Relaxed structures: YNbO4

In YNbO4, every Y atom was replaced by La or Lu. Each began in the structure of YNbO4, and the atoms and the lattice relaxed within its symmetry.

LaNbO4 (P2/c), relaxed in PBE (VASP):
{"group": "P2/c", "cell": {"a": 5.312, "b": 5.755, "c": 5.52, "beta": 95.85}, "sites": [["La", "2e", 0, 0.2599, 0.25], ["Nb", "2f", 0.5, 0.1894, 0.75], ["O", "4g", 0.2616, 0.4003, 0.6102], ["O", "4g", 0.2744, 0.0618, 0.9844]]}

LuNbO4 (P2/c), relaxed in PBE (VASP):
{"group": "P2/c", "cell": {"a": 5.062, "b": 5.391, "c": 5.254, "beta": 95.45}, "sites": [["Lu", "2e", 0, 0.26, 0.25], ["Nb", "2f", 0.5, 0.2071, 0.75], ["O", "4g", 0.2484, 0.4236, 0.5897], ["O", "4g", 0.2602, 0.0613, 0.9833]]}

LaNbO4 (P2/c), held on the lattice of YNbO4, relaxed in PBE (VASP):
{"group": "P2/c", "cell": {"a": 5.131, "b": 5.488, "c": 5.342, "beta": 95.89}, "sites": [["La", "2e", 0, 0.2607, 0.25], ["Nb", "2f", 0.5, 0.196, 0.75], ["O", "4g", 0.2653, 0.4198, 0.6004], ["O", "4g", 0.2698, 0.0568, 0.9807]]}
